Crystal record: ZrAgCuAl (P4mm)

This crystal was modelled from TiAgCuAl (P4mm; itself made from TiCu by substitution) by replacing Ti by Zr.

Method
Structure relaxed by PBEsol in our DFT code. Relaxed separately: the machine-learned potential SevenNet-0.

Computing times, on virtual CPUs of a shared Intel Xeon (Granite Rapids) server
Method | k-points | One run
PBEsol (our DFT code) | 12×12×5 | 36 s on 1 CPU
r2SCAN (our DFT code) | 12×12×5 | 28 s on 1 CPU
SevenNet-0 | n/a | under 1 s on 1 CPU
One run is the wall time to compute the 4-atom cell from scratch, at fixed geometry with those k-points, plus any analysis of its bands, orbitals and charges, which differs between methods.

The plasma energy is the unscreened one, from the bands' slopes on the Fermi surface, which was sampled on a fine grid of its own, and not on the k-mesh. It is not the plasmon's energy, which is shifted by transitions between bands. Among metals that have been measured, Drude fits to optical data mostly come within 10% of such values for simple and noble metals. They are up to about 40% lower for transition metals and their compounds, and lower still for strongly correlated ones. The mean over directions is a root mean square. The product ρλ of resistivity and mean free path follows from the Fermi surface alone, which was sampled on a fine grid of its own, and not on the k-mesh. It assumes one mean free path λ for all electrons, and gives neither ρ nor λ by itself. The smaller it is, the less resistivity a thin film's or wire's surfaces add. As a guide to real films it is rough: among metals that have been measured, fits to resistivity against thickness match it for some, and are larger for most, at times tenfold. The mean over directions is a harmonic one.

Structure
The crystal is tetragonal, P4mm (No. 99), with a = 3.049 Å, c = 6.943 Å. Its sites are Al 1b (1/2, 1/2, 0.668); Zr 1a (0, 0, 0.384); Cu 1a (0, 0, 0.859); Ag 1b (1/2, 1/2, 0.088).

Properties
Property | PBEsol | SevenNet-0
Formation energy (eV/atom) | −0.206 | −0.206
Volume per atom (Å³) | 16.14 | 16.70
Drude plasma energy (mean over directions), in eV | 5.03 | n/a
Resistivity times mean free path, ρλ (mean over directions), in 10⁻¹⁶ Ω m² | 10.2 | n/a

It has no band gap in PBEsol.

Stability
At 0 K, PBEsol in the program GPAW finds no imaginary vibration at the zone centre, though SevenNet-0 finds almost no stiffness against one strain.